Relaxed structures: ZrTiN2I2

A uniaxial stress strained ZrTiN2I2 along [100]. Positive strain is tensile. Indices refer to the conventional cell of the ordered crystal (Pmm2). The atoms and the rest of the lattice relaxed, so that the only stress is the imposed one.

ZrTiN2I2 (Pmm2), -0.8% uniaxial strain along [100], relaxed in PBE+D3(BJ) (GPAW):
{"group": "Pmm2", "cell": {"a": 3.596, "b": 4.018, "c": 9.143}, "sites": [["I", "1a", 0, 0, 0.3405], ["I", "1d", 0.5, 0.5, 0.677], ["N", "1a", 0, 0, 0.9599], ["N", "1d", 0.5, 0.5, 0.0212], ["Ti", "1b", 0, 0.5, 0.9147], ["Zr", "1c", 0.5, 0, 0.0867]]}

ZrTiN2I2 (Pmm2), -1.6% uniaxial strain along [100], relaxed in PBE+D3(BJ) (GPAW):
{"group": "Pmm2", "cell": {"a": 3.567, "b": 4.027, "c": 9.159}, "sites": [["I", "1a", 0, 0, 0.3407], ["I", "1d", 0.5, 0.5, 0.6769], ["N", "1a", 0, 0, 0.9587], ["N", "1d", 0.5, 0.5, 0.0223], ["Ti", "1b", 0, 0.5, 0.9146], ["Zr", "1c", 0.5, 0, 0.0868]]}

ZrTiN2I2 (Pmm2), -2.4% uniaxial strain along [100], relaxed in PBE+D3(BJ) (GPAW):
{"group": "Pmm2", "cell": {"a": 3.538, "b": 4.036, "c": 9.176}, "sites": [["I", "1a", 0, 0, 0.341], ["I", "1d", 0.5, 0.5, 0.6768], ["N", "1a", 0, 0, 0.9575], ["N", "1d", 0.5, 0.5, 0.0234], ["Ti", "1b", 0, 0.5, 0.9144], ["Zr", "1c", 0.5, 0, 0.0869]]}

ZrTiN2I2 (Pmm2), -2.4% uniaxial strain along [100], other dimensions held, relaxed in PBE+D3(BJ) (GPAW):
{"group": "Pmm2", "cell": {"a": 3.538, "b": 4.01, "c": 9.126}, "sites": [["I", "1a", 0, 0, 0.3432], ["I", "1d", 0.5, 0.5, 0.6748], ["N", "1a", 0, 0, 0.9578], ["N", "1d", 0.5, 0.5, 0.0228], ["Ti", "1b", 0, 0.5, 0.9133], ["Zr", "1c", 0.5, 0, 0.0881]]}
